Crystal record: PtTi7 (Fm-3m)

PtTi7 was modelled from AgAl7 (Fm-3m) by replacing Al by Ti, then replacing Ag by Pt.

Method
We optimised the atoms and lattice with plane-wave r2SCAN in VASP, keeping the symmetry. We then ran the hybrid HSE06 (VASP) on the result. For comparison we relaxed it with PBEsol (GPAW) and the machine-learned potential PET-OMAD-S.

Computing times, on virtual CPUs of a shared Intel Xeon server
Method | k-points | One run
r2SCAN (VASP) | 8×8×8 | not given
r2SCAN (GPAW) | 8×8×8 | 3.8 min on 6 CPUs
PBEsol (GPAW) | 8×8×8 | 3.1 min on 2 CPUs
rMS-RPBEl (VASP) | 8×8×8 | not given
LAK (VASP) | 8×8×8 | not given
HSE06 (VASP) | 6×6×6 | not given
PET-OMAD-S | n/a | under 1 s on 1 CPU
One run is the wall time to compute the 8-atom cell from scratch, at fixed geometry with those k-points, plus any analysis of its bands, orbitals and charges, which differs between methods. HSE06 (VASP) takes its exact exchange from every second k-point along each axis.

A machine-learned potential finds that this structure, once disturbed, distorts and gains at least 60 meV per atom. HSE06 tends to make a metal's bands too wide and its moments too large, so a GGA is often nearer to measurement. The density of states is a broadened average over interpolated bands, and can be 20% or more from the value at the Fermi level itself. A review of the runs doubts the density of states, as the average over energy may be far from the value at the Fermi level itself, and can even change the other way.

Structure
The crystal is cubic (Fm-3m). Its primitive cell in extended XYZ format, in Å:
8
Lattice="0 4.0605 4.0605 4.0605 0 4.0605 4.0605 4.0605 0" pbc="T T T"
Ti 4.06 4.06 4.06
Ti 0 2.03 2.03
Ti 2.03 4.06 2.03
Ti 4.06 2.03 2.03
Ti 2.03 0 2.03
Ti 2.03 2.03 4.06
Ti 2.03 2.03 0
Pt 0 0 0

Properties
Method | Formation energy (eV/atom) | Volume per atom (Å³) | Density of states at E_F (states/eV per atom)
r2SCAN | −0.169 | 16.74 | 1.56
HSE06 | n/a | n/a | 1.02
PBEsol | −0.164 | 16.18 | 1.68
PET-OMAD-S | −0.189 | 16.07 | n/a

It has no band gap in r2SCAN, and the states at the Fermi level are mainly Ti d. It has none in HSE06 either.

Stability
At 0 K, PET-OMAD-S finds it unstable against strain.